Relaxed structures: PbF2

The crystal structure of PbF2 was changed from Pnma to fluorite, rutile or Aea2. The composition was held, and the atoms and the lattice relaxed within each structure's symmetry.

PbF2 (P42/mnm), relaxed in PBEsol (Quantum ESPRESSO):
{"group": "P4_2/mnm", "cell": {"a": 5.594, "c": 3.89}, "sites": [["F", "4f", 0.1922, 0.8078, 0.5], ["Pb", "2a", 0, 0, 0]]}
